Relaxed structures: NaZnAs

Films of NaZnAs with (100) faces were cut to different thicknesses. Each has the bulk's composition, and bare surfaces. The in-plane lattice was held at the bulk's, and all atoms relaxed.

The (100) surface of NaZnAs (P4/nmm), 4.1 Å film, relaxed in PBEsol (GPAW):
6
Lattice="4.1184 0 0 0 7.0453 0 0 0 15.06" pbc="T T F"
Na 0 4.449 6.428
As 0 1.594 6.632
Zn 2.059 0.314 6.75
Zn 0 6.732 8.31
As 2.059 5.451 8.428
Na 2.059 2.596 8.632

The (100) surface of NaZnAs (P4/nmm), 6.2 Å film, relaxed in PBEsol (GPAW):
9
Lattice="4.1184 0 0 0 7.0453 0 0 0 17.12" pbc="T T F"
As 0 1.358 6.3
Na 0 4.5 6.543
Zn 2.059 0.211 6.702
Zn 0 0.1 8.56
Na 2.059 2.511 8.56
As 2.059 5.445 8.56
Zn 2.059 0.211 10.418
Na 0 4.5 10.577
As 0 1.358 10.82

The (100) surface of NaZnAs (P4/nmm), 8.2 Å film, relaxed in PBEsol (GPAW):
12
Lattice="4.1184 0 0 0 7.0453 0 0 0 19.18" pbc="T T F"
As 0 1.541 6.483
Na 0 4.546 6.512
Zn 2.059 0.316 6.689
As 2.059 5.525 8.449
Zn 0 0.062 8.568
Na 2.059 2.53 8.653
Na 0 4.515 10.527
Zn 2.059 6.984 10.612
As 0 1.52 10.731
Zn 0 6.73 12.491
Na 2.059 2.499 12.668
As 2.059 5.504 12.697

The (100) surface of NaZnAs (P4/nmm), 10.3 Å film, relaxed in PBEsol (GPAW):
15
Lattice="4.1184 0 0 0 7.0453 0 0 0 21.24" pbc="T T F"
As 0 1.424 6.37
Na 0 4.486 6.521
Zn 2.059 0.235 6.698
Zn 0 0.028 8.526
As 2.059 5.466 8.518
Na 2.059 2.493 8.588
As 0 1.473 10.62
Na 0 4.573 10.62
Zn 2.059 7.022 10.62
Zn 0 0.028 12.714
Na 2.059 2.493 12.652
As 2.059 5.466 12.722
Zn 2.059 0.235 14.542
Na 0 4.486 14.719
As 0 1.424 14.87
